Crystal record: Ge2SeTe (Cm)

The starting structure is that of GeTe (R3m), with 1/2 of the Te replaced by Se in one ordered arrangement.

PBEsol: plane-wave DFT (GPAW), gave the structure
SevenNet-l3i5: machine-learned potential, relaxed for itself

Computing times, on virtual CPUs of a shared AMD EPYC server
Method | k-points | One run
PBEsol (GPAW) | 9×9×5 | 1.8 min on 2 CPUs
r2SCAN (VASP) | 9×9×5 | not given
SevenNet-l3i5 | n/a | under 1 s on 1 CPU
One run is the wall time to compute the 4-atom cell from scratch, at fixed geometry with those k-points, plus any analysis of its bands, orbitals and charges, which differs between methods.

The crystal is monoclinic (Cm). Its primitive cell in POSCAR format:
Ge2SeTe
1.0
3.5811 -2.0218 -0.0519
3.5811 2.0218 -0.0519
-2.1869 0 6.6187
Ge Se Te
2 1 1
Direct
0.9968 0.9968 0.984
0.5062 0.5062 0.5165
0.2138 0.2138 0.7384
0.7202 0.7202 0.2401

Ge has 3 Se at 2.66 to 2.98 and 3 Te at 2.82 to 3.07 Å.

Method | Formation energy (eV/atom) | Bulk modulus (GPa) | Shear modulus (GPa)
PBEsol | −0.173 | 47 | 34
SevenNet-l3i5 | −0.159 | 30 | 15

The measured bulk modulus is 43 GPa (Herrmann, 2019; on samples of about this composition whose sites are disordered), while PBEsol gives 47 GPa.

The polar vibrations of monochalcogenides of Ge, Sn or Pb are sensitive to the pseudopotential, the basis and, with a narrow gap or none, the k-mesh. Under one functional, two programs can differ on them by tens of cm⁻¹, and even on whether the cell is stable, so a difference between methods needn't come from the functional. At 0 K, PBEsol finds no imaginary vibration at the zone centre.